Relaxed structures: HfSiC2

Hydrostatic pressure was applied to HfSiC2. The atoms and the lattice relaxed at each pressure.

HfSiC2 (R3m), at 3 GPa, relaxed in PBE (Quantum ESPRESSO):
{"group": "R3m", "cell": {"a": 3.296, "c": 16.747}, "sites": [["C", "3a", 0, 0, 0.0087], ["C", "3a", 0, 0, 0.489], ["Hf", "3a", 0, 0, 0.876], ["Si", "3a", 0, 0, 0.3763]]}

HfSiC2 (R3m), at 6 GPa, relaxed in PBE (Quantum ESPRESSO):
{"group": "R3m", "cell": {"a": 3.276, "c": 16.675}, "sites": [["C", "3a", 0, 0, 0.5112], ["C", "3a", 0, 0, 0.9911], ["Hf", "3a", 0, 0, 0.1238], ["Si", "3a", 0, 0, 0.6238]]}

HfSiC2 (R3m), at 9 GPa, relaxed in PBE (Quantum ESPRESSO):
{"group": "R3m", "cell": {"a": 3.256, "c": 16.607}, "sites": [["C", "3a", 0, 0, 0.5114], ["C", "3a", 0, 0, 0.991], ["Hf", "3a", 0, 0, 0.1236], ["Si", "3a", 0, 0, 0.624]]}
